Relaxed structures: Y3VPd12

One point defect at a time was put into Y3VPd12: Y vacancy (site 1 of 2); Y-on-Pd antisite (site 2 of 5). The perfect cell has 32 atoms. Its lattice was held, and the atoms relaxed.

Y3VPd12 (P4/mmm), relaxed in r2SCAN+rVV10:
{"group": "P4/mmm", "cell": {"a": 4.019, "c": 16.038}, "sites": [["Pd", "1c", 0.5, 0.5, 0], ["Pd", "1d", 0.5, 0.5, 0.5], ["Pd", "2h", 0.5, 0.5, 0.2596], ["Pd", "4i", 0, 0.5, 0.1292], ["Pd", "4i", 0, 0.5, 0.3896], ["V", "1b", 0, 0, 0.5], ["Y", "1a", 0, 0, 0], ["Y", "2g", 0, 0, 0.2551]]}

A neutral Y vacancy (site 1 of 2) in Y3VPd12 (P4/mmm), 32-atom cell, relaxed in r2SCAN:
{"group": "I4/mmm", "cell": {"a": 5.711, "c": 32.219}, "sites": [["Pd", "4c", 0, 0.5, 0], ["Pd", "4d", 0, 0.5, 0.25], ["Pd", "8g", 0, 0.5, 0.1284], ["Pd", "16m", 0.2424, 0.2424, 0.0619], ["Pd", "16m", 0.2492, 0.2492, 0.3056], ["V", "4e", 0, 0, 0.2492], ["Y", "2b", 0, 0, 0.5], ["Y", "4e", 0, 0, 0.1271], ["Y", "4e", 0, 0, 0.3769]]}

A neutral Y vacancy (site 1 of 2) in Y3VPd12 (P4/mmm), 32-atom cell, relaxed in PBEsol:
{"group": "I4/mmm", "cell": {"a": 5.659, "c": 31.98}, "sites": [["Pd", "4c", 0, 0.5, 0], ["Pd", "4d", 0, 0.5, 0.25], ["Pd", "8g", 0, 0.5, 0.1282], ["Pd", "16m", 0.2428, 0.2428, 0.0616], ["Pd", "16m", 0.2494, 0.2494, 0.306], ["V", "4e", 0, 0, 0.2495], ["Y", "2b", 0, 0, 0.5], ["Y", "4e", 0, 0, 0.1267], ["Y", "4e", 0, 0, 0.3767]]}

A neutral Y vacancy (site 1 of 2) in Y3VPd12 (P4/mmm), 32-atom cell, relaxed in r2SCAN+rVV10:
{"group": "I4/mmm", "cell": {"a": 5.684, "c": 32.075}, "sites": [["Pd", "4c", 0, 0.5, 0], ["Pd", "4d", 0, 0.5, 0.25], ["Pd", "8g", 0, 0.5, 0.1282], ["Pd", "16m", 0.2422, 0.2422, 0.0617], ["Pd", "16m", 0.2492, 0.2492, 0.3058], ["V", "4e", 0, 0, 0.2493], ["Y", "2b", 0, 0, 0.5], ["Y", "4e", 0, 0, 0.127], ["Y", "4e", 0, 0, 0.3768]]}

A neutral Y-on-Pd antisite (site 2 of 5) in Y3VPd12 (P4/mmm), 32-atom cell, spin-polarized, relaxed in r2SCAN:
{"group": "I4/mmm", "cell": {"a": 5.711, "c": 32.219}, "sites": [["Pd", "2a", 0, 0, 0], ["Pd", "4e", 0, 0, 0.1238], ["Pd", "4e", 0, 0, 0.2498], ["Pd", "4e", 0, 0, 0.3796], ["Pd", "16m", 0.2438, 0.2438, 0.0581], ["Pd", "16m", 0.2488, 0.2488, 0.3137], ["V", "4c", 0, 0.5, 0], ["Y", "2b", 0, 0, 0.5], ["Y", "4d", 0, 0.5, 0.25], ["Y", "8g", 0, 0.5, 0.1243]]}

A neutral Y-on-Pd antisite (site 2 of 5) in Y3VPd12 (P4/mmm), 32-atom cell, spin-polarized, relaxed in PBEsol:
{"group": "I4/mmm", "cell": {"a": 5.659, "c": 31.98}, "sites": [["Pd", "2a", 0, 0, 0], ["Pd", "4e", 0, 0, 0.1233], ["Pd", "4e", 0, 0, 0.2499], ["Pd", "4e", 0, 0, 0.3798], ["Pd", "16m", 0.244, 0.244, 0.0576], ["Pd", "16m", 0.249, 0.249, 0.3139], ["V", "4c", 0, 0.5, 0], ["Y", "2b", 0, 0, 0.5], ["Y", "4d", 0, 0.5, 0.25], ["Y", "8g", 0, 0.5, 0.1244]]}

A neutral Y-on-Pd antisite (site 2 of 5) in Y3VPd12 (P4/mmm), 32-atom cell, spin-polarized, relaxed in r2SCAN+rVV10:
{"group": "I4/mmm", "cell": {"a": 5.684, "c": 32.075}, "sites": [["Pd", "2a", 0, 0, 0], ["Pd", "4e", 0, 0, 0.1238], ["Pd", "4e", 0, 0, 0.2498], ["Pd", "4e", 0, 0, 0.3795], ["Pd", "16m", 0.2439, 0.2439, 0.0581], ["Pd", "16m", 0.2488, 0.2488, 0.3137], ["V", "4c", 0, 0.5, 0], ["Y", "2b", 0, 0, 0.5], ["Y", "4d", 0, 0.5, 0.25], ["Y", "8g", 0, 0.5, 0.1243]]}
